Relaxed structures: BaAl2NbO6

Hydrostatic pressure was applied to BaAl2NbO6. The atoms and the lattice relaxed at each pressure.

BaAl2NbO6 (I-42m), unstable to distortion according to a learned potential, relaxed in PBEsol (VASP):
{"group": "I-42m", "cell": {"a": 5.255, "c": 7.615}, "sites": [["Al", "4d", 0, 0.5, 0.25], ["Ba", "2a", 0, 0, 0], ["Nb", "2b", 0, 0, 0.5], ["O", "4c", 0, 0.5, 0], ["O", "8i", 0.1785, 0.1785, 0.7092]]}

BaAl2NbO6 (I-42m), at 2 GPa, relaxed in r2SCAN (VASP):
{"group": "I-42m", "cell": {"a": 5.223, "c": 7.671}, "sites": [["Al", "4d", 0, 0.5, 0.25], ["Ba", "2a", 0, 0, 0], ["Nb", "2b", 0, 0, 0.5], ["O", "4c", 0, 0.5, 0], ["O", "8i", 0.1791, 0.1791, 0.7109]]}

BaAl2NbO6 (I-42m), at 2 GPa, relaxed in PBEsol (VASP):
{"group": "I-42m", "cell": {"a": 5.229, "c": 7.61}, "sites": [["Al", "4d", 0, 0.5, 0.25], ["Ba", "2a", 0, 0, 0], ["Nb", "2b", 0, 0, 0.5], ["O", "4c", 0, 0.5, 0], ["O", "8i", 0.1788, 0.1788, 0.7096]]}

BaAl2NbO6 (I-42m), at 4 GPa, relaxed in r2SCAN (VASP):
{"group": "I-42m", "cell": {"a": 5.201, "c": 7.66}, "sites": [["Al", "4d", 0, 0.5, 0.25], ["Ba", "2a", 0, 0, 0], ["Nb", "2b", 0, 0, 0.5], ["O", "4c", 0, 0.5, 0], ["O", "8i", 0.1794, 0.1794, 0.7112]]}

BaAl2NbO6 (I-42m), at 4 GPa, relaxed in PBEsol (VASP):
{"group": "I-42m", "cell": {"a": 5.204, "c": 7.604}, "sites": [["Al", "4d", 0, 0.5, 0.25], ["Ba", "2a", 0, 0, 0], ["Nb", "2b", 0, 0, 0.5], ["O", "4c", 0, 0.5, 0], ["O", "8i", 0.179, 0.179, 0.7099]]}

BaAl2NbO6 (I-42m), at 6 GPa, relaxed in r2SCAN (VASP):
{"group": "I-42m", "cell": {"a": 5.181, "c": 7.649}, "sites": [["Al", "4d", 0, 0.5, 0.25], ["Ba", "2a", 0, 0, 0], ["Nb", "2b", 0, 0, 0.5], ["O", "4c", 0, 0.5, 0], ["O", "8i", 0.1796, 0.1796, 0.7114]]}

BaAl2NbO6 (I-42m), at 6 GPa, relaxed in PBEsol (VASP):
{"group": "I-42m", "cell": {"a": 5.181, "c": 7.597}, "sites": [["Al", "4d", 0, 0.5, 0.25], ["Ba", "2a", 0, 0, 0], ["Nb", "2b", 0, 0, 0.5], ["O", "4c", 0, 0.5, 0], ["O", "8i", 0.1792, 0.1792, 0.7102]]}
